Relaxed structures: SnSe2

In SnSe2, a fraction x of the Se atoms was replaced by S. Every composition used one cell of 12 atoms with 8 of these sites, and the atoms and the lattice relaxed.

SnSe2 (R-3m), relaxed in SCAN+rVV10 (VASP):
{"group": "R-3m", "cell": {"a": 3.83, "c": 18.981}, "sites": [["Se", "6c", 0, 0, 0.2504], ["Sn", "3a", 0, 0, 0]]}

Sn4Se7S (R3m), relaxed in r2SCAN+rVV10 (our DFT code):
{"group": "R3m", "cell": {"a": 7.608, "c": 18.945}, "sites": [["S", "3a", 0, 0, 0.7423], ["Se", "3a", 0, 0, 0.2512], ["Se", "9b", 0.0006, 0.5003, 0.7508], ["Se", "9b", 0.167, 0.334, 0.5839], ["Sn", "3a", 0, 0, 0.0006], ["Sn", "9b", 0.1677, 0.3354, 0.334]]}

Sn4Se7S (R3m), relaxed in rVV10 (our DFT code):
{"group": "R3m", "cell": {"a": 7.801, "c": 18.518}, "sites": [["S", "3a", 0, 0, 0.7454], ["Se", "3a", 0, 0, 0.2472], ["Se", "9b", 0.0003, 0.5001, 0.7548], ["Se", "9b", 0.1672, 0.3344, 0.58], ["Sn", "3a", 0, 0, 0.0008], ["Sn", "9b", 0.168, 0.3359, 0.334]]}

Sn4Se7S (R3m), relaxed in SCAN+rVV10 (VASP):
{"group": "R3m", "cell": {"a": 7.617, "c": 18.923}, "sites": [["S", "3a", 0, 0, 0.7422], ["Se", "3a", 0, 0, 0.251], ["Se", "9b", 0.0005, 0.5003, 0.751], ["Se", "9b", 0.167, 0.3341, 0.5838], ["Sn", "3a", 0, 0, 0.0006], ["Sn", "9b", 0.1675, 0.335, 0.3339]]}

Sn4Se7S (R3m), relaxed in LDA (CP2K):
{"group": "R3m", "cell": {"a": 7.55, "c": 18.214}, "sites": [["S", "3a", 0, 0, 0.7452], ["Se", "3a", 0, 0, 0.2481], ["Se", "9b", 0.0001, 0.5001, 0.7538], ["Se", "9b", 0.167, 0.3339, 0.5809], ["Sn", "3a", 0, 0, 0.0007], ["Sn", "9b", 0.1677, 0.3354, 0.3339]]}

SnSeS (P2/m), relaxed in r2SCAN+rVV10 (our DFT code):
{"group": "P2/m", "cell": {"a": 6.47, "b": 3.747, "c": 6.533, "beta": 108.19}, "sites": [["S", "2m", 0.2595, 0, 0.7692], ["Se", "2n", 0.2472, 0.5, 0.2585], ["Sn", "1a", 0, 0, 0], ["Sn", "1e", 0.5, 0.5, 0]]}

SnSeS (P2/m), relaxed in rVV10 (our DFT code):
{"group": "P2/m", "cell": {"a": 6.456, "b": 3.835, "c": 6.615, "beta": 108.58}, "sites": [["S", "2m", 0.2382, 0, 0.7418], ["Se", "2n", 0.2679, 0.5, 0.2489], ["Sn", "1a", 0, 0, 0], ["Sn", "1f", 0, 0.5, 0.5]]}

SnSeS (P2/m), relaxed in LDA (GPAW):
{"group": "P2/m", "cell": {"a": 6.315, "b": 3.71, "c": 6.405, "beta": 108.54}, "sites": [["S", "2m", 0.2389, 0, 0.7425], ["Se", "2n", 0.2679, 0.5, 0.2494], ["Sn", "1a", 0, 0, 0], ["Sn", "1f", 0, 0.5, 0.5]]}

SnSeS (P2/m), relaxed in SCAN+rVV10 (VASP):
{"group": "P2/m", "cell": {"a": 6.482, "b": 3.751, "c": 6.552, "beta": 108.38}, "sites": [["S", "2m", 0.2593, 0, 0.7702], ["Se", "2n", 0.2477, 0.5, 0.2581], ["Sn", "1a", 0, 0, 0], ["Sn", "1e", 0.5, 0.5, 0]]}

Sn2SeS3 (R-3m), relaxed in r2SCAN+rVV10 (our DFT code):
{"group": "R-3m", "cell": {"a": 7.402, "c": 18.368}, "sites": [["S", "18h", 0.0009, 0.5004, 0.2545], ["Se", "6c", 0, 0, 0.2452], ["Sn", "3a", 0, 0, 0], ["Sn", "9e", 0, 0.5, 0]]}

Sn2SeS3 (R-3m), relaxed in rVV10 (our DFT code):
{"group": "R-3m", "cell": {"a": 7.565, "c": 18.126}, "sites": [["S", "18h", 0.0008, 0.5004, 0.252], ["Se", "6c", 0, 0, 0.2422], ["Sn", "3a", 0, 0, 0], ["Sn", "9e", 0, 0.5, 0]]}

Sn2SeS3 (R-3m), relaxed in SCAN+rVV10 (VASP):
{"group": "R-3m", "cell": {"a": 7.408, "c": 18.404}, "sites": [["S", "18h", 0.0006, 0.5003, 0.2546], ["Se", "6c", 0, 0, 0.2454], ["Sn", "3a", 0, 0, 0], ["Sn", "9e", 0, 0.5, 0]]}

Sn2SeS3 (R-3m), relaxed in LDA (CP2K):
{"group": "R-3m", "cell": {"a": 7.338, "c": 17.664}, "sites": [["S", "18h", 0.0009, 0.5004, 0.2515], ["Se", "6c", 0, 0, 0.2423], ["Sn", "3a", 0, 0, 0], ["Sn", "9e", 0, 0.5, 0]]}

SnS2 (R-3m), relaxed in r2SCAN+rVV10 (our DFT code):
{"group": "R-3m", "cell": {"a": 3.661, "c": 18.066}, "sites": [["S", "6c", 0, 0, 0.2524], ["Sn", "3a", 0, 0, 0]]}

SnS2 (R-3m), relaxed in SCAN+rVV10 (VASP):
{"group": "R-3m", "cell": {"a": 3.663, "c": 18.225}, "sites": [["S", "6c", 0, 0, 0.2532], ["Sn", "3a", 0, 0, 0]]}
